Relaxed structures: NdRu4Sb12

The amount of Pd in NdRu4Sb12 was varied, by putting it in place of one Ru atom in cells of 34 and 17 atoms. In each cell the atoms and the lattice relaxed.

NdRu4Sb12 (Im-3), spin-polarized, relaxed in PBEsol (VASP):
{"group": "Im-3", "cell": {"a": 9.261}, "sites": [["Nd", "2a", 0, 0, 0], ["Ru", "8c", 0.25, 0.25, 0.25], ["Sb", "24g", 0, 0.3399, 0.1587]]}

Pd substituting for Ru in NdRu4Sb12 (Im-3), 12.5% Pd, spin-polarized, relaxed in PBEsol (VASP):
{"group": "R-3", "cell": {"a": 13.099, "c": 16.089}, "sites": [["Nd", "6c", 0, 0, 0.2567], ["Pd", "3a", 0, 0, 0], ["Ru", "3b", 0, 0, 0.5], ["Ru", "9d", 0, 0.5, 0.5], ["Ru", "9e", 0, 0.5, 0], ["Sb", "18f", 0.0076, 0.834, 0.5837], ["Sb", "18f", 0.0095, 0.8318, 0.086], ["Sb", "18f", 0.0545, 0.448, 0.8571], ["Sb", "18f", 0.0552, 0.4485, 0.3569]]}

Pd substituting for Ru in NdRu4Sb12 (Im-3), 12.5% Pd, spin-polarized, relaxed in r2SCAN (VASP):
{"group": "R-3", "cell": {"a": 13.2, "c": 16.207}, "sites": [["Nd", "6c", 0, 0, 0.2577], ["Pd", "3a", 0, 0, 0], ["Ru", "3b", 0, 0, 0.5], ["Ru", "9d", 0, 0.5, 0.5], ["Ru", "9e", 0, 0.5, 0], ["Sb", "18f", 0.0082, 0.8339, 0.5836], ["Sb", "18f", 0.0099, 0.8317, 0.0862], ["Sb", "18f", 0.0545, 0.4483, 0.8568], ["Sb", "18f", 0.0548, 0.4486, 0.3563]]}

Pd substituting for Ru in NdRu4Sb12 (Im-3), 25% Pd, spin-polarized, relaxed in PBEsol (VASP):
{"group": "R-3", "cell": {"a": 13.135, "c": 8.064}, "sites": [["Nd", "3a", 0, 0, 0], ["Pd", "3b", 0, 0, 0.5], ["Ru", "9d", 0, 0.5, 0.5], ["Sb", "18f", 0.0092, 0.8315, 0.329], ["Sb", "18f", 0.0558, 0.4488, 0.7852]]}

Pd substituting for Ru in NdRu4Sb12 (Im-3), 25% Pd, spin-polarized, relaxed in r2SCAN (our DFT code):
{"group": "R-3", "cell": {"a": 13.247, "c": 8.128}, "sites": [["Nd", "3a", 0, 0, 0], ["Pd", "3b", 0, 0, 0.5], ["Ru", "9d", 0, 0.5, 0.5], ["Sb", "18f", 0.0099, 0.8308, 0.3295], ["Sb", "18f", 0.0552, 0.4488, 0.7866]]}
